Ca2ZrO4 (Pbam)

The starting structure is a calculated one from the Open Quantum Materials Database.

Our DFT code relaxed the cell in HSE06, with our DFT code's soft PAW datasets, plane waves to 420 eV, Gaussian smearing of 0.02 eV. That geometry also served for SCAN+rVV10 (VASP). A copy was also relaxed with r2SCAN (our DFT code) and the machine-learned potential MACE-MPA-0.

Computing times, on virtual CPUs of a shared AMD EPYC server
Method | k-points | One run
HSE06 (our DFT code) | 5×3×8 | 79 s on 4 CPUs
r2SCAN (our DFT code) | 5×3×8 | 82 s on 1 CPU
SCAN+rVV10 (VASP) | 5×3×8 | not given
r2SCAN+D3(BJ)-ATM (our DFT code) | 5×3×8 | 33 s on 1 CPU
HSEsol (our DFT code) | 3×2×5 | 69 s on 1 CPU
MACE-MPA-0 | n/a | under 1 s on 1 CPU
One run is the wall time to compute the 14-atom cell from scratch, at fixed geometry with those k-points, plus any analysis of its bands, orbitals and charges, which differs between methods. Semilocal runs correct the energies, forces and stresses of HSEsol (our DFT code) for a coarse k-mesh, and a single run's time leaves them out.

SCAN+rVV10 is the meta-GGA SCAN with nonlocal correlation for dispersion forces. SCAN+rVV10 typically makes a semiconductor's gap 0.8 eV too narrow.

data_Ca2ZrO4
_symmetry_space_group_name_H-M 'Pbam'
_symmetry_Int_Tables_number 55
_cell_length_a 5.711
_cell_length_b 9.878
_cell_length_c 3.281
_cell_angle_alpha 90
_cell_angle_beta 90
_cell_angle_gamma 90
loop_
_atom_site_label
_atom_site_fract_x
_atom_site_fract_y
_atom_site_fract_z
O1 0.2283 0.0436 0
O2 0.3614 0.3066 0.5
Ca1 0.0663 0.3196 0
Zr1 0 0 0.5

Ca has 6 O at 2.36 to 2.50 Å; Zr has 6 O at 2.07 to 2.14 Å.

At 0 K, PBEsol in our DFT code finds no imaginary vibration at the zone centre.

Property | Method and value
Band gap (eV) | HSE06 gives 5.51, r2SCAN gives 4.37, SCAN+rVV10 gives 4.35
Formation energy (eV/atom) | HSE06 gives −3.312, r2SCAN gives −3.497, MACE-MPA-0 gives −3.322
Volume per atom (Å³) | HSE06 gives 13.22, r2SCAN gives 13.23, MACE-MPA-0 gives 13.72
Bulk modulus (GPa) | MACE-MPA-0 gives 121
Harmonic-mean electron mass (m_e) | r2SCAN gives 0.958, SCAN+rVV10 gives 0.909
Harmonic-mean hole mass (m_e) | SCAN+rVV10 gives 1.73
Shear modulus (GPa) | MACE-MPA-0 gives 63
Debye temperature from elasticity (K) | MACE-MPA-0 gives 545

In HSE06 the gap is direct.